Cs4Sn3PbF12 (Im-3m)

This crystal was built from CsPbI3 (Pm-3m) by replacing I by F, then replacing 75% of the Pb by Sn in an ordered pattern.

GPAW relaxed the cell in PBEsol, with GPAW's PBE PAW data sets, plane waves to 600 eV, Gaussian smearing of 0.02 eV. That geometry also served for the hybrid HSE06@PBE (GPAW). A copy was also relaxed with the machine-learned potential SevenNet-0.

Computing times, on virtual CPUs of a shared server
Method | k-points | One run
PBEsol (GPAW) | 3×3×3 | 4.6 min on 2 CPUs
HSE06@PBE (GPAW) | 2×2×2 | 3.3 min on 6 CPUs
SevenNet-0 | n/a | under 1 s on 1 CPU
One run is the wall time to compute the 20-atom cell from scratch, at fixed geometry with those k-points, plus any analysis of its bands, orbitals and charges, which differs between methods.

A machine-learned potential finds that this structure, once disturbed, distorts and gains at least 29 meV per atom. Spin-orbit coupling is left out of the properties listed below, though the crystal holds Pb.

The crystal is cubic (Im-3m). Its primitive cell in fractional coordinates:
a, b, c = 8.193, 8.193, 8.193 Å; α, β, γ = 70.53°, 109.47°, 70.53°
F 0.7541 0.2459 0
F 0.75 0.75 0.5
F 0.25 0.25 0.5
F 0.2459 0.7541 0
F 0.25 0 0.25
F 0.2459 0.5 0.7459
F 0.75 0 0.75
F 0.7541 0.5 0.2541
F 0 0.75 0.25
F 0 0.25 0.75
F 0.5 0.7541 0.7459
F 0.5 0.2459 0.2541
Cs 0 0 0.5
Cs 0 0.5 0
Cs 0.5 0 0
Cs 0.5 0.5 0.5
Sn 0 0 0
Sn 0 0.5 0.5
Sn 0.5 0 0.5
Pb 0.5 0.5 0

At 0 K, SevenNet-0 finds it unstable, with imaginary vibration at the zone centre (down to 183i cm⁻¹).

Property | Method and value
Band gap (eV) | PBEsol gives 1.51, HSE06@PBE gives 2.48
Formation energy (eV/atom) | PBEsol gives −2.452, SevenNet-0 gives −2.468
Volume per atom (Å³) | PBEsol gives 21.17, SevenNet-0 gives 22.51
Bulk modulus (GPa) | SevenNet-0 gives 43
Harmonic-mean electron mass (m_e) | PBEsol gives 0.344

In PBEsol the gap is direct in this ordered cell; the valence edge is mainly F p and Sn s; the conduction edge is mainly Sn p and Pb p.